ZrCoGe2Si2 (R3m)

ZrCoGe2Si2 was derived from TiCoGe2Si2 (R3m; itself made from CoNiSi4 by substitution) by replacing Ti by Zr.

Method
We optimised the atoms and lattice with plane-wave PBE in VASP, keeping the symmetry. For comparison we relaxed it with the machine-learned potential MACE-MPA-0.

Computing times, on virtual CPUs of a shared server
Method | k-points | One run
PBE (VASP) | 10×10×10 | not given
r2SCAN (GPAW) | 10×10×10 | 12 min on 8 CPUs
MACE-MPA-0 | n/a | under 1 s on 1 CPU
One run is the wall time to compute the 6-atom cell from scratch, at fixed geometry with those k-points, plus any analysis of its bands, orbitals and charges, which differs between methods.

The density of states is a broadened average over interpolated bands, and can be 20% or more from the value at the Fermi level itself. The properties listed below are for a state with no moment on Co.

Structure
The crystal is trigonal (R3m). Its primitive cell in extended XYZ format, in Å:
6
Lattice="-3.7514 0 0 1.8757 -3.2488 0 -1.8757 1.0829 8.1687" pbc="T T T"
Si 0 -2.166 5.866
Si -1.876 -1.083 7.098
Zr -1.876 -1.083 4.172
Co 0 -2.166 8.106
Ge -1.876 -1.083 0.949
Ge -3.751 0 2.399

Stability
At 0 K, MACE-MPA-0 finds no imaginary vibration in a supercell of 24 atoms.

Properties
Property | PBE | MACE-MPA-0
Formation energy (eV/atom) | −0.353 | −0.340
Volume per atom (Å³) | 16.59 | 16.49
Bulk modulus (GPa) | n/a | 116
Density of states at E_F (states/eV per atom) | 0.30 | n/a

It has no band gap in PBE, and the states at the Fermi level are mainly Co d and Zr d.